Relaxed structures from a DFT study of interstitial Ti in GaN (P63mc)

They can include metastable forms and reference structures, such as a clean host or a free molecule. Learned potentials proposed many of the starting structures, and made any amorphous part.

A periodic cell (Ga36N36Ti), relaxed in DD-RSH-CAM:
73
Lattice="9.5516 0 0 4.7758 8.2719 0 0 0 10.3689" pbc="T T T"
Ga 3.195 1.835 0.037
Ga 4.788 4.617 0.048
Ga 7.957 4.593 0.012
Ga 11.144 4.593 0.016
Ga 9.537 7.351 0.011
Ga 6.382 1.825 0.064
Ti 9.349 0.169 1.431
N 9.932 2.003 1.728
N 12.702 7.024 1.717
N 6.41 7.38 1.907
N 3.267 1.856 1.992
N 6.317 1.86 2.021
N 4.814 4.594 2.006
N 7.968 4.573 1.968
N 11.15 4.594 1.958
N 9.54 7.349 1.966
Ga 4.789 0.914 2.647
Ga 3.202 3.694 2.594
Ga 6.365 3.671 2.65
Ga 9.587 3.672 2.556
Ga 7.96 6.418 2.584
Ga 11.131 6.407 2.55
Ga 1.743 0.986 2.719
Ga 4.745 6.382 2.727
Ga 7.812 0.971 2.886
N 9.549 3.653 4.531
N 7.958 6.427 4.542
N 11.15 6.439 4.532
N 1.62 0.933 4.635
N 4.771 0.923 4.593
N 3.193 3.677 4.552
N 6.357 3.674 4.598
N 4.766 6.41 4.646
N 7.865 0.955 4.797
Ga 9.539 1.829 5.212
Ga 3.207 1.861 5.229
Ga 4.77 4.575 5.232
Ga 7.956 4.584 5.18
Ga 11.151 4.586 5.16
Ga 6.375 7.345 5.194
Ga 9.55 7.356 5.179
Ga 12.722 7.352 5.232
Ga 6.297 1.874 5.337
N 7.939 4.582 7.126
N 11.151 4.575 7.102
N 6.375 7.337 7.131
N 9.535 7.362 7.121
N 9.55 1.832 7.178
N 3.201 1.85 7.173
N 4.77 4.574 7.183
N 12.721 7.335 7.193
N 6.335 1.848 7.257
Ga 1.616 0.904 7.728
Ga 9.546 3.698 7.714
Ga 7.967 6.416 7.738
Ga 11.099 6.404 7.712
Ga 4.761 0.91 7.846
Ga 7.942 0.916 7.814
Ga 3.179 3.675 7.828
Ga 6.358 3.68 7.85
Ga 4.788 6.419 7.753
N 11.043 6.379 9.643
N 1.649 0.901 9.674
N 9.549 3.763 9.652
N 4.81 6.437 9.709
N 7.994 6.401 9.69
N 4.783 0.912 9.781
N 7.967 0.903 9.786
N 3.192 3.685 9.774
N 6.369 3.673 9.79
Ga 9.653 1.973 10.154
Ga 12.625 7.207 10.168
Ga 6.459 7.327 10.3

A periodic cell (Ga36N36Ti, charge +1, atomic moments summing to 2.6 μB), relaxed in DD-RSH-CAM:
73
Lattice="9.5516 0 0 4.7758 8.2719 0 0 0 10.3689" pbc="T T T"
Ga 3.194 1.841 0.017
Ga 6.37 1.84 0.016
Ga 4.781 4.592 0.016
Ga 7.959 4.593 0.008
Ga 11.155 4.592 0.005
Ga 9.557 7.361 0.005
Ti 4.777 8.269 0.962
N 9.56 1.918 1.931
N 6.443 7.315 1.932
N 12.671 7.314 1.926
N 3.201 1.844 1.97
N 6.36 1.842 1.969
N 4.778 4.582 1.969
N 7.964 4.595 1.956
N 11.143 4.595 1.953
N 9.553 7.348 1.953
Ga 4.78 0.914 2.605
Ga 3.184 3.677 2.606
Ga 6.371 3.676 2.607
Ga 9.555 3.698 2.616
Ga 7.983 6.421 2.616
Ga 11.128 6.422 2.609
Ga 1.648 0.948 2.665
Ga 7.916 0.947 2.664
Ga 4.78 6.378 2.664
N 1.605 0.925 4.585
N 4.785 0.928 4.551
N 7.965 0.925 4.584
N 3.198 3.677 4.552
N 6.372 3.677 4.552
N 9.56 3.68 4.561
N 4.785 6.433 4.583
N 7.968 6.437 4.561
N 11.153 6.437 4.556
Ga 3.204 1.848 5.2
Ga 6.365 1.848 5.199
Ga 9.561 1.845 5.196
Ga 4.784 4.586 5.199
Ga 7.958 4.593 5.173
Ga 11.162 4.594 5.172
Ga 6.38 7.355 5.196
Ga 9.56 7.367 5.172
Ga 12.74 7.354 5.194
N 7.944 4.583 7.11
N 11.157 4.582 7.109
N 9.55 7.366 7.108
N 3.186 1.836 7.156
N 6.363 1.837 7.155
N 9.552 1.837 7.159
N 4.776 4.587 7.155
N 6.369 7.348 7.159
N 12.732 7.347 7.157
Ga 9.551 3.704 7.697
Ga 7.986 6.415 7.696
Ga 11.115 6.414 7.695
Ga 1.598 0.919 7.778
Ga 4.775 0.917 7.79
Ga 7.952 0.919 7.771
Ga 3.184 3.672 7.79
Ga 6.366 3.672 7.792
Ga 4.775 6.423 7.773
N 9.556 3.788 9.646
N 8.06 6.378 9.646
N 11.053 6.378 9.644
N 4.783 0.918 9.742
N 3.188 3.678 9.743
N 6.376 3.678 9.745
N 1.593 0.917 9.76
N 7.969 0.916 9.754
N 4.78 6.439 9.755
Ga 9.557 2.049 10.215
Ga 6.555 7.249 10.215
Ga 12.558 7.248 10.206

A periodic cell (Ga36N36Ti, charge +4), relaxed in r2SCAN:
73
Lattice="9.5516 0 0 4.7758 8.2719 0 0 0 10.3689" pbc="T T T"
Ga 6.359 1.849 0.016
Ga 3.21 1.85 0.015
Ga 4.783 4.577 0.015
Ti 14.314 8.263 1.137
N 9.555 1.743 1.924
N 7.956 4.59 1.936
N 11.152 4.589 1.936
N 6.29 7.401 1.921
N 9.553 7.358 1.935
N 12.813 7.396 1.927
N 3.205 1.847 1.959
N 6.348 1.85 1.959
N 4.779 4.568 1.959
Ga 4.777 0.919 2.613
Ga 3.187 3.673 2.613
Ga 6.369 3.675 2.614
Ga 9.553 3.716 2.591
Ga 7.997 6.412 2.59
Ga 11.107 6.41 2.594
Ga 1.736 1 2.755
Ga 7.814 1.006 2.763
Ga 4.78 6.261 2.762
N 4.782 0.933 4.546
N 3.201 3.672 4.546
N 6.363 3.672 4.547
N 9.557 3.664 4.514
N 7.952 6.442 4.513
N 11.162 6.443 4.517
N 1.603 0.925 4.63
N 7.958 0.926 4.635
N 4.782 6.426 4.634
Ga 11.161 4.59 5.149
Ga 9.556 7.368 5.149
Ga 3.22 1.857 5.235
Ga 6.341 1.859 5.238
Ga 9.558 1.863 5.225
Ga 4.782 4.559 5.238
Ga 7.953 4.591 5.151
Ga 6.393 7.344 5.223
Ga 12.723 7.344 5.225
N 7.95 4.586 7.088
N 11.158 4.584 7.086
N 9.552 7.365 7.086
N 3.189 1.837 7.177
N 6.368 1.838 7.181
N 9.555 1.847 7.186
N 4.778 4.59 7.18
N 6.38 7.346 7.184
N 12.73 7.345 7.191
Ga 1.607 0.923 7.74
Ga 7.953 0.926 7.737
Ga 9.554 3.731 7.688
Ga 4.783 6.418 7.737
Ga 8.01 6.404 7.688
Ga 11.094 6.401 7.683
Ga 4.778 0.909 7.782
Ga 3.179 3.678 7.781
Ga 6.377 3.678 7.782
N 4.785 0.921 9.735
N 3.192 3.679 9.734
N 6.374 3.677 9.735
N 9.557 3.788 9.661
N 8.06 6.378 9.66
N 11.055 6.379 9.656
N 1.565 0.9 9.785
N 8.012 0.896 9.793
N 4.785 6.485 9.794
Ga 12.587 7.264 10.038
Ga 9.566 2.019 10.07
Ga 6.534 7.27 10.074
Ga 7.949 4.587 10.364
Ga 11.168 4.588 10.364
Ga 9.559 7.373 10.363

A periodic cell (Ga36N36Ti, charge +3, atomic moments summing to 0.9 μB), relaxed in r2SCAN:
73
Lattice="9.5516 0 0 4.7758 8.2719 0 0 0 10.3689" pbc="T T T"
Ga 6.35 1.85 0.039
Ga 3.186 1.855 0.019
Ga 4.762 4.6 0.036
Ga 7.935 4.598 0.016
Ga 11.153 4.616 0.018
Ga 9.559 7.375 0.018
Ti 13.997 8.098 0.999
N 9.495 1.765 1.913
N 6.259 7.367 1.909
N 3.152 1.836 1.96
N 6.315 1.842 1.984
N 4.74 4.573 1.982
N 7.918 4.588 1.954
N 11.113 4.592 1.96
N 9.515 7.351 1.961
N 12.725 7.364 2.106
Ga 4.728 0.92 2.618
Ga 3.148 3.66 2.617
Ga 6.332 3.672 2.624
Ga 9.511 3.679 2.585
Ga 7.924 6.423 2.586
Ga 11.079 6.416 2.634
Ga 1.615 0.948 2.66
Ga 7.818 1.017 2.788
Ga 4.776 6.286 2.79
N 9.516 3.668 4.519
N 7.916 6.437 4.519
N 1.563 0.922 4.574
N 4.745 0.933 4.556
N 3.165 3.669 4.555
N 6.337 3.677 4.564
N 11.113 6.435 4.578
N 7.923 0.929 4.675
N 4.747 6.424 4.675
Ga 3.162 1.844 5.216
Ga 6.302 1.862 5.241
Ga 9.544 1.862 5.213
Ga 4.748 4.554 5.242
Ga 7.928 4.598 5.174
Ga 11.118 4.573 5.152
Ga 12.686 7.346 5.248
Ga 6.365 7.365 5.212
Ga 9.503 7.369 5.154
N 7.924 4.593 7.123
N 11.127 4.556 7.091
N 9.493 7.382 7.093
N 3.158 1.839 7.168
N 6.324 1.853 7.181
N 9.546 1.856 7.16
N 4.752 4.577 7.182
N 6.362 7.367 7.16
N 12.694 7.348 7.289
Ga 10.993 6.363 7.644
Ga 7.939 1.007 7.723
Ga 9.525 3.709 7.732
Ga 4.822 6.399 7.723
Ga 7.956 6.422 7.733
Ga 1.577 0.928 7.785
Ga 4.741 0.92 7.797
Ga 3.154 3.67 7.798
Ga 6.349 3.683 7.812
N 11.016 6.377 9.623
Ga 12.587 7.289 9.578
N 9.545 3.785 9.688
N 8.035 6.398 9.688
N 1.555 0.914 9.773
N 4.774 0.925 9.75
N 7.998 0.943 9.767
N 3.175 3.695 9.751
N 6.354 3.684 9.762
N 4.797 6.482 9.767
Ga 9.584 2.042 10.256
Ga 6.545 7.304 10.253
